Relaxed structures: AuCrO2

In AuCrO2, every Cr atom was replaced by Al, Fe, Co or Ga. Each began in the structure of AuCrO2, and the atoms and the lattice relaxed within its symmetry.

AuCrO2 (C2/m), spin-polarized, relaxed in PBEsol (VASP):
{"group": "C2/m", "cell": {"a": 5.019, "b": 2.979, "c": 6.397, "beta": 104.36}, "sites": [["Au", "2a", 0, 0, 0], ["Cr", "2d", 0, 0.5, 0.5], ["O", "4i", 0.1102, 0, 0.3366]]}

AuAlO2 (R-3m), relaxed in PBEsol (VASP):
{"group": "R-3m", "cell": {"a": 2.898, "c": 18.264}, "sites": [["Al", "3b", 0, 0, 0.5], ["Au", "3a", 0, 0, 0], ["O", "6c", 0, 0, 0.1148]]}

AuCoO2 (R-3m), relaxed in PBEsol (VASP):
{"group": "R-3m", "cell": {"a": 2.862, "c": 18.218}, "sites": [["Au", "3a", 0, 0, 0], ["Co", "3b", 0, 0, 0.5], ["O", "6c", 0, 0, 0.115]]}

AuAlO2 (C2/m), held on the lattice of AuCrO2, relaxed in PBEsol (VASP):
{"group": "C2/m", "cell": {"a": 5.02, "b": 2.979, "c": 6.396, "beta": 104.36}, "sites": [["Al", "2d", 0, 0.5, 0.5], ["Au", "2a", 0, 0, 0], ["O", "4i", 0.1175, 0, 0.3454]]}
